Relaxed structures: LiNbO2

Biaxial strain was applied to LiNbO2 in the (0001) plane. Positive strain is tensile. The atoms and the rest of the lattice relaxed, so that the only stress is the imposed one.

LiNbO2 (P63/mmc), -0.5% biaxial strain in the (0001) plane, relaxed in WC (SIESTA):
{"group": "P6_3/mmc", "cell": {"a": 2.888, "c": 10.464}, "sites": [["Li", "2a", 0, 0, 0], ["Nb", "2d", "1/3", "2/3", 0.75], ["O", "4f", "1/3", "2/3", 0.1235]]}

LiNbO2 (P63/mmc), +0.5% biaxial strain in the (0001) plane, relaxed in WC (SIESTA):
{"group": "P6_3/mmc", "cell": {"a": 2.917, "c": 10.433}, "sites": [["Li", "2a", 0, 0, 0], ["Nb", "2d", "1/3", "2/3", 0.75], ["O", "4f", "1/3", "2/3", 0.1239]]}

LiNbO2 (P63/mmc), +1% biaxial strain in the (0001) plane, relaxed in WC (SIESTA):
{"group": "P6_3/mmc", "cell": {"a": 2.931, "c": 10.415}, "sites": [["Li", "2a", 0, 0, 0], ["Nb", "2d", "1/3", "2/3", 0.75], ["O", "4f", "1/3", "2/3", 0.124]]}

LiNbO2 (P63/mmc), +1% biaxial strain in the (0001) plane, other dimensions held, relaxed in WC (SIESTA):
{"group": "P6_3/mmc", "cell": {"a": 2.931, "c": 10.449}, "sites": [["Li", "2a", 0, 0, 0], ["Nb", "2d", "1/3", "2/3", 0.75], ["O", "4f", "1/3", "2/3", 0.1243]]}
